Relaxed structures: UPTe

In UPTe, every P atom was replaced by As or Sb. Each began in the structure of UPTe, and the atoms and the lattice relaxed within its symmetry.

UPTe (I4/mmm), spin-polarized, relaxed in LDA (our DFT code):
{"group": "I4/mmm", "cell": {"a": 3.987, "c": 16.4}, "sites": [["P", "4c", 0, 0.5, 0], ["Te", "4e", 0, 0, 0.3145], ["U", "4e", 0, 0, 0.1104]]}

UPTe (I4/mmm), spin-polarized, relaxed in r2SCAN (VASP) (doubtful):
{"group": "I4/mmm", "cell": {"a": 4.126, "c": 17.13}, "sites": [["P", "4c", 0, 0.5, 0], ["Te", "4e", 0, 0, 0.3183], ["U", "4e", 0, 0, 0.1087]]}

UAsTe (I4/mmm), spin-polarized, relaxed in r2SCAN (VASP):
{"group": "I4/mmm", "cell": {"a": 4.212, "c": 17.351}, "sites": [["As", "4c", 0, 0.5, 0], ["Te", "4e", 0, 0, 0.315], ["U", "4e", 0, 0, 0.1172]]}

USbTe (I4/mmm), spin-polarized, relaxed in LDA (our DFT code):
{"group": "I4/mmm", "cell": {"a": 4.243, "c": 17.229}, "sites": [["Sb", "4c", 0, 0.5, 0], ["Te", "4e", 0, 0, 0.3157], ["U", "4e", 0, 0, 0.1336]]}

USbTe (I4/mmm), spin-polarized, relaxed in r2SCAN (VASP):
{"group": "I4/mmm", "cell": {"a": 4.35, "c": 18.623}, "sites": [["Sb", "4c", 0, 0.5, 0], ["Te", "4e", 0, 0, 0.3124], ["U", "4e", 0, 0, 0.1348]]}
